Crystal record: Pb3Zn5S6Se2 (P3m1)

Pb3Zn5S6Se2 was modelled from Cd3Zn5S6Se2 (P3m1; itself made from ZnS by substitution) by replacing Cd by Pb.

How was it computed?
Structure relaxed by r2SCAN in the program VASP. Relaxed separately: PBEsol (VASP) and the machine-learned potential PET-MAD-S 1.6.

Computing times, on virtual CPUs of a shared AMD EPYC server
Method | k-points | One run
r2SCAN (VASP) | 7×7×1 | not given
r2SCAN (GPAW) | 7×7×1 | 18 min on 8 CPUs
PBEsol (VASP) | 7×7×1 | not given
PET-MAD-S 1.6 | n/a | under 1 s on 1 CPU
One run is the wall time to compute the 16-atom cell from scratch, at fixed geometry with those k-points, plus any analysis of its bands, orbitals and charges, which differs between methods.

An atom moved by 1.0 Å as the cell relaxed, so its bonds may not be those that it was built with. A machine-learned potential finds that this structure, once disturbed, distorts and gains at least 50 meV per atom. The formation energy's elemental references include the S8 molecule.

Where are the atoms?
The crystal is trigonal (P3m1). Its primitive cell in extended XYZ format, in Å:
16
Lattice="3.9231 0 0 -1.9615 3.3975 0 0 0 29.8954" pbc="T T T"
S 0 0 17.149
S 1.962 1.132 29.859
S 1.962 1.132 9.39
S 0 2.265 26.791
S 0 2.265 12.419
S 0 0 3.013
Zn 0 2.265 3.655
Zn 0 0 0.61
Zn 1.962 1.132 27.456
Zn 1.962 1.132 7
Zn 0 2.265 10.02
Se 0 2.265 6.173
Se 1.962 1.132 21.944
Pb 0 2.265 23.618
Pb 0 0 13.946
Pb 1.962 1.132 18.658

What is known of its stability?
At 0 K, PET-MAD-S 1.6 finds a vibration that is very soft or unstable.

What does the calculation predict?
Property | r2SCAN | PBEsol | PET-MAD-S 1.6
Formation energy (eV/atom) | −0.720 | −0.562 | −0.756
Volume per atom (Å³) | 24.90 | 24.26 | 24.98

It has no band gap in r2SCAN.